Relaxed structures: Ga3AlAs4

One point defect at a time was put into Ga3AlAs4: Ga-on-Al antisite; Al-on-Ga antisite (site 1 of 3); Ga vacancy (site 3 of 3). The perfect cell has 32 atoms. Its lattice was held, and the atoms relaxed.

A neutral Ga-on-Al antisite in Ga3AlAs4 (P3m1), 32-atom cell, relaxed in PBEsol (GPAW):
{"group": "P3m1", "cell": {"a": 8.023, "c": 13.204}, "sites": [["Al", "3d", 0.0004, 0.5002, 0.7494], ["As", "1a", 0, 0, 0.4371], ["As", "1a", 0, 0, 0.9372], ["As", "1b", "1/3", "2/3", 0.1872], ["As", "1b", "1/3", "2/3", 0.6873], ["As", "3d", 0.0002, 0.5001, 0.9364], ["As", "3d", 0.3334, 0.1667, 0.1871], ["As", "3d", 0.334, 0.167, 0.6874], ["As", "3d", 0.5001, 0.0001, 0.4371], ["Ga", "1a", 0, 0, 0.2499], ["Ga", "1a", 0, 0, 0.7499], ["Ga", "1b", "1/3", "2/3", 0.0003], ["Ga", "1b", "1/3", "2/3", 0.5001], ["Ga", "3d", 0.3331, 0.1666, 0.5003], ["Ga", "3d", 0.3337, 0.1668, 0], ["Ga", "3d", 0.5, 0, 0.25]]}

A neutral Al-on-Ga antisite (site 1 of 3) in Ga3AlAs4 (P3m1), 32-atom cell, relaxed in PBEsol (GPAW):
{"group": "P3m1", "cell": {"a": 8.023, "c": 13.204}, "sites": [["Al", "1a", 0, 0, 0.7492], ["Al", "1b", "1/3", "2/3", 0.5003], ["Al", "3d", 0.0002, 0.5001, 0.7494], ["As", "1a", 0, 0, 0.4373], ["As", "1a", 0, 0, 0.9363], ["As", "1b", "1/3", "2/3", 0.1872], ["As", "1b", "1/3", "2/3", 0.687], ["As", "3d", 0, 0.5, 0.9365], ["As", "3d", 0.0008, 0.5004, 0.4373], ["As", "3d", 0.3333, 0.1666, 0.1871], ["As", "3d", 0.3335, 0.1667, 0.6875], ["Ga", "1a", 0, 0, 0.2501], ["Ga", "1b", "1/3", "2/3", 0.0002], ["Ga", "3d", 0.3333, 0.1667, 0], ["Ga", "3d", 0.3337, 0.1669, 0.5002], ["Ga", "3d", 0.5001, 0.0002, 0.2501]]}

A neutral Ga vacancy (site 3 of 3) in Ga3AlAs4 (P3m1), 32-atom cell, relaxed in PBEsol (GPAW):
{"group": "P3m1", "cell": {"a": 8.023, "c": 13.204}, "sites": [["Al", "1c", "2/3", "1/3", 0.7508], ["Al", "3d", 0.1665, 0.333, 0.756], ["As", "1a", 0, 0, 0.1632], ["As", "1a", 0, 0, 0.6897], ["As", "1c", "2/3", "1/3", 0.4362], ["As", "1c", "2/3", "1/3", 0.9383], ["As", "3d", 0.0018, 0.5009, 0.6894], ["As", "3d", 0.002, 0.501, 0.186], ["As", "3d", 0.1527, 0.3053, 0.9438], ["As", "3d", 0.1657, 0.3314, 0.4356], ["Ga", "1a", 0, 0, 0.5028], ["Ga", "1c", "2/3", "1/3", 0.2471], ["Ga", "3d", 0.0006, 0.5003, 0.5009], ["Ga", "3d", 0.0067, 0.5033, 0.9968], ["Ga", "3d", 0.1603, 0.3205, 0.246]]}
